ZrZn5Ga (P4/mmm)

ZrZn5Ga was derived from ZrPd5Ga (P4/mmm) by replacing Pd by Zn.

Method
Structure relaxed by r2SCAN in a DFT program. Relaxed separately: the hybrid HSE06, PBEsol and the machine-learned potential SevenNet-0.

Computing times, on virtual CPUs of a shared AMD EPYC server
Method | k-points | One run
r2SCAN | 10×10×6 | 68 s on 1 CPU
PBEsol | 10×10×6 | 51 s on 1 CPU
r2SCAN+SOC | 10×10×6 | 66 s on 2 CPUs
HSE06 | 8×8×5 | 49 s on 6 CPUs
SevenNet-0 | n/a | under 1 s on 1 CPU
One run is the wall time to compute the 7-atom cell from scratch, at fixed geometry with those k-points, plus any analysis of its bands, orbitals and charges, which differs between methods.

HSE06 tends to make a metal's bands too wide and its moments too large, so a GGA is often nearer to measurement. The density of states is a broadened average over interpolated bands, and can be 20% or more from the value at the Fermi level itself.

Structure
Tetragonal, P4/mmm (No. 123), with a = 4.000 Å, c = 7.450 Å
Ga 1d (1/2, 1/2, 1/2)
Zr 1a (0, 0, 0)
Zn 1c (1/2, 1/2, 0), 4i (0, 1/2, 0.277)

Properties
Property | r2SCAN | HSE06 | PBEsol | SevenNet-0
Formation energy (eV/atom) | −0.034 | −0.017 | −0.031 | −0.093
Volume per atom (Å³) | 17.03 | 17.64 | 16.71 | 17.71
Bulk modulus (GPa) | n/a | n/a | 84 | 79
Density of states at E_F (states/eV per atom) | 0.51 | 0.45 | 0.54 | n/a
Highest phonon at Γ (cm⁻¹) | n/a | n/a | 222 | 196

It has no band gap in r2SCAN. It has none in HSE06 either.

Stability
At 0 K, PBEsol finds an imaginary vibration in a supercell of 126 atoms, which may only come from too few k-points.